Relaxed structures: ZrPtSi2

In ZrPtSi2, one Si atom in 36 (3-fold site) was replaced by Ga or As. All runs used one cell of 72 atoms, in which the atoms and the lattice relaxed.

ZrPtSi2 (Cmcm), relaxed in HISS:
{"group": "Cmcm", "cell": {"a": 3.739, "b": 17.752, "c": 3.884}, "sites": [["Pt", "4c", 0, 0.3326, 0.25], ["Si", "4c", 0, 0.2523, 0.75], ["Si", "4c", 0, 0.4641, 0.25], ["Zr", "4c", 0, 0.0821, 0.25]]}

Ga substituting for Si (3-fold site) in ZrPtSi2 (Cmcm), 1 in 36, relaxed in r2SCAN:
{"group": "Amm2", "cell": {"a": 11.718, "b": 11.314, "c": 17.878}, "sites": [["Ga", "2b", 0.5, 0, 0.1301], ["Pt", "2a", 0, 0, 0.3338], ["Pt", "2b", 0.5, 0, 0.9948], ["Pt", "4c", 0.166, 0, 0.9992], ["Pt", "4c", 0.3328, 0, 0.3351], ["Pt", "4d", 0, 0.1667, 0.8346], ["Pt", "4e", 0.5, 0.1669, 0.4991], ["Pt", "8f", 0.1662, 0.1664, 0.499], ["Pt", "8f", 0.3325, 0.1668, 0.8341], ["Si", "2a", 0, 0, 0.2023], ["Si", "2a", 0, 0, 0.9187], ["Si", "2b", 0.5, 0, 0.4149], ["Si", "4c", 0.1659, 0, 0.4146], ["Si", "4c", 0.1675, 0, 0.1308], ["Si", "4c", 0.3319, 0, 0.9181], ["Si", "4c", 0.333, 0, 0.2037], ["Si", "4d", 0, 0.1663, 0.4185], ["Si", "4d", 0, 0.1665, 0.7029], ["Si", "4e", 0.5, 0.1675, 0.9134], ["Si", "4e", 0.5, 0.1688, 0.6308], ["Si", "8f", 0.1664, 0.1664, 0.6306], ["Si", "8f", 0.1666, 0.1666, 0.9148], ["Si", "8f", 0.3331, 0.167, 0.7026], ["Si", "8f", 0.3331, 0.1669, 0.4191], ["Zr", "2a", 0, 0, 0.5852], ["Zr", "2b", 0.5, 0, 0.7474], ["Zr", "4c", 0.1668, 0, 0.7481], ["Zr", "4c", 0.334, 0, 0.5857], ["Zr", "4d", 0, 0.1662, 0.0857], ["Zr", "4e", 0.5, 0.1696, 0.251], ["Zr", "8f", 0.1662, 0.1666, 0.248], ["Zr", "8f", 0.3313, 0.1682, 0.0845]]}

Ga substituting for Si (3-fold site) in ZrPtSi2 (Cmcm), 1 in 36, relaxed in PBEsol:
{"group": "Amm2", "cell": {"a": 11.709, "b": 11.181, "c": 17.843}, "sites": [["Ga", "2b", 0.5, 0, 0.1305], ["Pt", "2a", 0, 0, 0.3333], ["Pt", "2b", 0.5, 0, 0.9955], ["Pt", "4c", 0.1658, 0, 0.9998], ["Pt", "4c", 0.3327, 0, 0.3345], ["Pt", "4d", 0, 0.1667, 0.834], ["Pt", "4e", 0.5, 0.167, 0.4996], ["Pt", "8f", 0.1662, 0.1663, 0.4996], ["Pt", "8f", 0.3324, 0.1667, 0.8335], ["Si", "2a", 0, 0, 0.202], ["Si", "2a", 0, 0, 0.9196], ["Si", "2b", 0.5, 0, 0.4139], ["Si", "4c", 0.166, 0, 0.4136], ["Si", "4c", 0.1674, 0, 0.1311], ["Si", "4c", 0.3318, 0, 0.9192], ["Si", "4c", 0.333, 0, 0.2033], ["Si", "4d", 0, 0.1663, 0.4194], ["Si", "4d", 0, 0.1665, 0.7026], ["Si", "4e", 0.5, 0.1675, 0.9124], ["Si", "4e", 0.5, 0.169, 0.6311], ["Si", "8f", 0.1665, 0.1664, 0.6309], ["Si", "8f", 0.1665, 0.1666, 0.9139], ["Si", "8f", 0.3332, 0.1671, 0.7023], ["Si", "8f", 0.3332, 0.167, 0.42], ["Zr", "2a", 0, 0, 0.5846], ["Zr", "2b", 0.5, 0, 0.748], ["Zr", "4c", 0.1668, 0, 0.7486], ["Zr", "4c", 0.3341, 0, 0.5851], ["Zr", "4d", 0, 0.1663, 0.0851], ["Zr", "4e", 0.5, 0.1692, 0.2516], ["Zr", "8f", 0.1662, 0.1666, 0.2485], ["Zr", "8f", 0.3313, 0.1679, 0.0839]]}

Ga substituting for Si (3-fold site) in ZrPtSi2 (Cmcm), 1 in 36, relaxed in HSE06:
{"group": "Amm2", "cell": {"a": 11.704, "b": 11.254, "c": 17.836}, "sites": [["Ga", "2b", 0.5, 0, 0.13], ["Pt", "2a", 0, 0, 0.3336], ["Pt", "2b", 0.5, 0, 0.9947], ["Pt", "4c", 0.1658, 0, 0.9994], ["Pt", "4c", 0.3326, 0, 0.3351], ["Pt", "4d", 0, 0.1667, 0.8344], ["Pt", "4e", 0.5, 0.1669, 0.4992], ["Pt", "8f", 0.1661, 0.1664, 0.4992], ["Pt", "8f", 0.3323, 0.1668, 0.8339], ["Si", "2a", 0, 0, 0.2022], ["Si", "2a", 0, 0, 0.919], ["Si", "2b", 0.5, 0, 0.4145], ["Si", "4c", 0.1658, 0, 0.4143], ["Si", "4c", 0.1675, 0, 0.1309], ["Si", "4c", 0.3317, 0, 0.9185], ["Si", "4c", 0.3329, 0, 0.2036], ["Si", "4d", 0, 0.1663, 0.4188], ["Si", "4d", 0, 0.1665, 0.7028], ["Si", "4e", 0.5, 0.1676, 0.9129], ["Si", "4e", 0.5, 0.1691, 0.6309], ["Si", "8f", 0.1664, 0.1664, 0.6307], ["Si", "8f", 0.1666, 0.1666, 0.9145], ["Si", "8f", 0.3331, 0.167, 0.4194], ["Si", "8f", 0.3331, 0.1671, 0.7025], ["Zr", "2a", 0, 0, 0.5845], ["Zr", "2b", 0.5, 0, 0.748], ["Zr", "4c", 0.1668, 0, 0.7488], ["Zr", "4c", 0.3341, 0, 0.5852], ["Zr", "4d", 0, 0.1662, 0.0851], ["Zr", "4e", 0.5, 0.1694, 0.2518], ["Zr", "8f", 0.1661, 0.1666, 0.2486], ["Zr", "8f", 0.3312, 0.1682, 0.0837]]}

Ga substituting for Si (3-fold site) in ZrPtSi2 (Cmcm), 1 in 36, relaxed in HISS:
{"group": "Amm2", "cell": {"a": 11.644, "b": 11.229, "c": 17.792}, "sites": [["Ga", "2b", 0.5, 0, 0.1302], ["Pt", "2a", 0, 0, 0.3336], ["Pt", "2b", 0.5, 0, 0.995], ["Pt", "4c", 0.1659, 0, 0.9995], ["Pt", "4c", 0.3327, 0, 0.3349], ["Pt", "4d", 0, 0.1667, 0.8343], ["Pt", "4e", 0.5, 0.1669, 0.4993], ["Pt", "8f", 0.1662, 0.1664, 0.4992], ["Pt", "8f", 0.3324, 0.1668, 0.8338], ["Si", "2a", 0, 0, 0.2022], ["Si", "2a", 0, 0, 0.9187], ["Si", "2b", 0.5, 0, 0.4148], ["Si", "4c", 0.1659, 0, 0.4146], ["Si", "4c", 0.1675, 0, 0.1309], ["Si", "4c", 0.3318, 0, 0.9182], ["Si", "4c", 0.3329, 0, 0.2037], ["Si", "4d", 0, 0.1663, 0.4185], ["Si", "4d", 0, 0.1665, 0.7029], ["Si", "4e", 0.5, 0.1675, 0.9133], ["Si", "4e", 0.5, 0.169, 0.6309], ["Si", "8f", 0.1664, 0.1664, 0.6307], ["Si", "8f", 0.1666, 0.1665, 0.9148], ["Si", "8f", 0.3331, 0.1671, 0.7025], ["Si", "8f", 0.3332, 0.167, 0.4191], ["Zr", "2a", 0, 0, 0.5843], ["Zr", "2b", 0.5, 0, 0.7481], ["Zr", "4c", 0.1668, 0, 0.7489], ["Zr", "4c", 0.3341, 0, 0.585], ["Zr", "4d", 0, 0.1661, 0.085], ["Zr", "4e", 0.5, 0.1695, 0.2519], ["Zr", "8f", 0.1661, 0.1666, 0.2488], ["Zr", "8f", 0.3313, 0.1681, 0.0835]]}

As substituting for Si (3-fold site) in ZrPtSi2 (Cmcm), 1 in 36, relaxed in r2SCAN:
{"group": "Amm2", "cell": {"a": 11.786, "b": 11.288, "c": 17.83}, "sites": [["As", "2b", 0.5, 0, 0.1317], ["Pt", "2a", 0, 0, 0.3348], ["Pt", "2b", 0.5, 0, 0.9948], ["Pt", "4c", 0.1666, 0, 0.9985], ["Pt", "4c", 0.3344, 0, 0.3353], ["Pt", "4d", 0, 0.1667, 0.8345], ["Pt", "4e", 0.5, 0.1682, 0.4994], ["Pt", "8f", 0.1668, 0.1667, 0.4989], ["Pt", "8f", 0.3331, 0.1674, 0.834], ["Si", "2a", 0, 0, 0.2031], ["Si", "2a", 0, 0, 0.9192], ["Si", "2b", 0.5, 0, 0.4158], ["Si", "4c", 0.1644, 0, 0.1301], ["Si", "4c", 0.1668, 0, 0.4141], ["Si", "4c", 0.3256, 0, 0.2044], ["Si", "4c", 0.3319, 0, 0.918], ["Si", "4d", 0, 0.166, 0.7025], ["Si", "4d", 0, 0.1667, 0.4196], ["Si", "4e", 0.5, 0.1668, 0.631], ["Si", "4e", 0.5, 0.1679, 0.9126], ["Si", "8f", 0.1663, 0.1659, 0.6308], ["Si", "8f", 0.1667, 0.1669, 0.9138], ["Si", "8f", 0.3329, 0.1663, 0.7023], ["Si", "8f", 0.3335, 0.167, 0.4198], ["Zr", "2a", 0, 0, 0.5849], ["Zr", "2b", 0.5, 0, 0.7479], ["Zr", "4c", 0.1666, 0, 0.7481], ["Zr", "4c", 0.3336, 0, 0.5853], ["Zr", "4d", 0, 0.1672, 0.0854], ["Zr", "4e", 0.5, 0.1674, 0.2477], ["Zr", "8f", 0.1656, 0.1675, 0.2481], ["Zr", "8f", 0.3306, 0.1675, 0.0858]]}

As substituting for Si (3-fold site) in ZrPtSi2 (Cmcm), 1 in 36, relaxed in PBEsol:
{"group": "Amm2", "cell": {"a": 11.762, "b": 11.159, "c": 17.804}, "sites": [["As", "2b", 0.5, 0, 0.132], ["Pt", "2a", 0, 0, 0.3342], ["Pt", "2b", 0.5, 0, 0.9956], ["Pt", "4c", 0.1666, 0, 0.9991], ["Pt", "4c", 0.3344, 0, 0.3348], ["Pt", "4d", 0, 0.1668, 0.8339], ["Pt", "4e", 0.5, 0.1684, 0.5001], ["Pt", "8f", 0.1668, 0.1667, 0.4996], ["Pt", "8f", 0.3331, 0.1675, 0.8334], ["Si", "2a", 0, 0, 0.2029], ["Si", "2a", 0, 0, 0.92], ["Si", "2b", 0.5, 0, 0.4152], ["Si", "4c", 0.1644, 0, 0.1304], ["Si", "4c", 0.1668, 0, 0.4133], ["Si", "4c", 0.326, 0, 0.2041], ["Si", "4c", 0.332, 0, 0.9188], ["Si", "4d", 0, 0.166, 0.7022], ["Si", "4d", 0, 0.1667, 0.4205], ["Si", "4e", 0.5, 0.1667, 0.6313], ["Si", "4e", 0.5, 0.1678, 0.9116], ["Si", "8f", 0.1664, 0.166, 0.6311], ["Si", "8f", 0.1667, 0.1669, 0.913], ["Si", "8f", 0.333, 0.1664, 0.702], ["Si", "8f", 0.3335, 0.167, 0.4207], ["Zr", "2a", 0, 0, 0.5843], ["Zr", "2b", 0.5, 0, 0.7486], ["Zr", "4c", 0.1666, 0, 0.7487], ["Zr", "4c", 0.3336, 0, 0.5846], ["Zr", "4d", 0, 0.1672, 0.0848], ["Zr", "4e", 0.5, 0.1669, 0.2482], ["Zr", "8f", 0.1656, 0.1675, 0.2487], ["Zr", "8f", 0.331, 0.1671, 0.0852]]}

As substituting for Si (3-fold site) in ZrPtSi2 (Cmcm), 1 in 36, relaxed in HSE06:
{"group": "Amm2", "cell": {"a": 11.766, "b": 11.223, "c": 17.792}, "sites": [["As", "2b", 0.5, 0, 0.1322], ["Pt", "2a", 0, 0, 0.3346], ["Pt", "2b", 0.5, 0, 0.9955], ["Pt", "4c", 0.1666, 0, 0.9987], ["Pt", "4c", 0.3344, 0, 0.335], ["Pt", "4d", 0, 0.1667, 0.8342], ["Pt", "4e", 0.5, 0.1682, 0.4997], ["Pt", "8f", 0.1668, 0.1667, 0.4992], ["Pt", "8f", 0.3332, 0.1674, 0.8338], ["Si", "2a", 0, 0, 0.203], ["Si", "2a", 0, 0, 0.9195], ["Si", "2b", 0.5, 0, 0.4155], ["Si", "4c", 0.1643, 0, 0.1302], ["Si", "4c", 0.1668, 0, 0.4138], ["Si", "4c", 0.3256, 0, 0.2041], ["Si", "4c", 0.3321, 0, 0.9184], ["Si", "4d", 0, 0.166, 0.7023], ["Si", "4d", 0, 0.1667, 0.4199], ["Si", "4e", 0.5, 0.1667, 0.6312], ["Si", "4e", 0.5, 0.1678, 0.9124], ["Si", "8f", 0.1664, 0.166, 0.631], ["Si", "8f", 0.1667, 0.1669, 0.9135], ["Si", "8f", 0.333, 0.1663, 0.7022], ["Si", "8f", 0.3335, 0.167, 0.42], ["Zr", "2a", 0, 0, 0.5843], ["Zr", "2b", 0.5, 0, 0.7486], ["Zr", "4c", 0.1666, 0, 0.7487], ["Zr", "4c", 0.3336, 0, 0.5846], ["Zr", "4d", 0, 0.1672, 0.0848], ["Zr", "4e", 0.5, 0.1671, 0.2482], ["Zr", "8f", 0.1657, 0.1675, 0.2487], ["Zr", "8f", 0.331, 0.1672, 0.0852]]}

As substituting for Si (3-fold site) in ZrPtSi2 (Cmcm), 1 in 36, relaxed in HISS:
{"group": "Amm2", "cell": {"a": 11.711, "b": 11.196, "c": 17.739}, "sites": [["As", "2b", 0.5, 0, 0.1322], ["Pt", "2a", 0, 0, 0.3344], ["Pt", "2b", 0.5, 0, 0.9957], ["Pt", "4c", 0.1666, 0, 0.9988], ["Pt", "4c", 0.3344, 0, 0.3348], ["Pt", "4d", 0, 0.1667, 0.8341], ["Pt", "4e", 0.5, 0.1682, 0.4997], ["Pt", "8f", 0.1668, 0.1667, 0.4993], ["Pt", "8f", 0.3332, 0.1674, 0.8337], ["Si", "2a", 0, 0, 0.2029], ["Si", "2a", 0, 0, 0.9192], ["Si", "2b", 0.5, 0, 0.4157], ["Si", "4c", 0.1644, 0, 0.1303], ["Si", "4c", 0.1668, 0, 0.414], ["Si", "4c", 0.3257, 0, 0.2041], ["Si", "4c", 0.3321, 0, 0.9182], ["Si", "4d", 0, 0.166, 0.7023], ["Si", "4d", 0, 0.1667, 0.4196], ["Si", "4e", 0.5, 0.1667, 0.6311], ["Si", "4e", 0.5, 0.1677, 0.9126], ["Si", "8f", 0.1664, 0.166, 0.631], ["Si", "8f", 0.1667, 0.1669, 0.9137], ["Si", "8f", 0.333, 0.1663, 0.7022], ["Si", "8f", 0.3335, 0.167, 0.4198], ["Zr", "2a", 0, 0, 0.5842], ["Zr", "2b", 0.5, 0, 0.7487], ["Zr", "4c", 0.1666, 0, 0.7488], ["Zr", "4c", 0.3336, 0, 0.5845], ["Zr", "4d", 0, 0.1671, 0.0847], ["Zr", "4e", 0.5, 0.1672, 0.2483], ["Zr", "8f", 0.1657, 0.1674, 0.2488], ["Zr", "8f", 0.3309, 0.1672, 0.0851]]}
